IrNi3Cu4 (Cmm2)

This crystal was built from CoNi3Cu4 (Cmm2; itself made from Ni by substitution) by replacing Co by Ir.

Method
The DFT code relaxed the cell in r2SCAN, with the DFT code's soft PAW datasets, plane waves to 500 eV, Gaussian smearing of 0.1 eV. A copy was also relaxed with the hybrid HSE06 and PBEsol.

Computing times, on virtual CPUs of a shared AMD EPYC server
Method | k-points | One run
r2SCAN | 10×10×8 | 3.7 min on 4 CPUs
PBEsol | 10×10×8 | 2.6 min on 2 CPUs
r2SCAN+rVV10 | 10×10×8 | 2.7 min on 2 CPUs
HSE06 | 8×8×7 | 2.6 min on 16 CPUs
HISS | 8×8×7 | 3.1 min on 16 CPUs
PBEsol+DMFT (w2dynamics) | 10×10×8 | not given
One run is the wall time to compute the 8-atom cell from scratch, at fixed geometry with those k-points, plus any analysis of its bands, orbitals and charges, which differs between methods. DMFT's k-points and times are for primitive cells, which can have fewer atoms, and one run covers its bands and all the iterations of its loop.

r2SCAN tends to overstate a metal's moments. HSE06 tends to make a metal's bands too wide and its moments too large, so a GGA is often nearer to measurement. The density of states is a broadened average over interpolated bands, and can be 20% or more from the value at the Fermi level itself. The spins were started parallel, and another order may lie lower.

Properties
Property | Method and value
Formation energy (eV/atom) | r2SCAN gives 0.071, PBEsol gives 0.071
Spin moment per atom (μB) | r2SCAN gives 0.28, HSE06 gives 0.40, PBEsol gives 0.12
Volume per atom (Å³) | r2SCAN gives 11.55, PBEsol gives 11.38
Bulk modulus (GPa) | r2SCAN gives 201, PBEsol gives 213
Density of states at E_F (states/eV per atom) | r2SCAN gives 0.78, HSE06 gives 0.29, PBEsol gives 1.21
Shear modulus (GPa) | r2SCAN gives 75, PBEsol gives 79

It has no band gap in r2SCAN. It has none in HSE06 or HISS either. Dynamical mean-field theory (PBEsol+DMFT in w2dynamics; U = 8.5 eV and J = 0.93 eV on Ni d) describes the paramagnet at 600 K. Such results depend on U and J. The paramagnet is a Fermi liquid. It has a mass enhancement of 1.7 and no large unscreened d moment.

Stability
At 0 K, PBEsol finds no imaginary vibration at the zone centre. In r2SCAN it is unstable against its elements.

Structure
The crystal is orthorhombic (Cmm2). Its primitive cell in fractional coordinates:
a, b, c = 4.377, 4.377, 5.1 Å; α, β, γ = 90°, 90°, 108.94°
Ir 0.5 0.5 0.2325
Ni 0 0.5 0.9985
Ni 0.5 0 0.9985
Ni 0 0 0.7617
Cu 0.5 0.5 0.739
Cu 0 0.5 0.5062
Cu 0.5 0 0.5062
Cu 0 0 0.2574